Crystal record: Ca2MgPdZn (Imm2)

The starting structure is that of Ca2Pd2Cd (Immm), with Cd replaced by Mg and half of the Pd replaced by Zn in one ordered arrangement.

Method
We optimised the atoms and lattice with plane-wave PBEsol in VASP, keeping the symmetry. For comparison we relaxed it with the machine-learned potential PET-MAD-S 1.6.

Computing times, on virtual CPUs of a shared server
Method | k-points | One run
PBEsol (VASP) | 11×11×11 | 3.2 min on 2 CPUs
PET-MAD-S 1.6 | n/a | under 1 s on 1 CPU
One run is the wall time to compute the 5-atom cell from scratch, at fixed geometry with those k-points, plus any analysis of its bands, orbitals and charges, which differs between methods.

The density of states is a broadened average over interpolated bands, and can be 20% or more from the value at the Fermi level itself.

Structure
The crystal is orthorhombic (Imm2). Its primitive cell in extended XYZ format, in Å:
5
Lattice="-2.1768 4.4414 3.0059 2.1768 -4.4414 3.0059 2.1768 4.4414 -3.0059" pbc="T T T"
Mg 0 0 5.939
Ca 2.177 2.636 0.022
Ca 0 1.806 3.028
Zn 2.177 0 1.731
Pd 0 4.441 1.303

Properties
Property | PBEsol | PET-MAD-S 1.6
Formation energy (eV/atom) | −0.410 | −0.453
Volume per atom (Å³) | 23.25 | 23.80
Bulk modulus (GPa) | n/a | 42
Density of states at E_F (states/eV per atom) | 0.59 | n/a

It has no band gap in PBEsol.

Stability
At 0 K, PET-MAD-S 1.6 finds no imaginary vibration in a supercell of 40 atoms.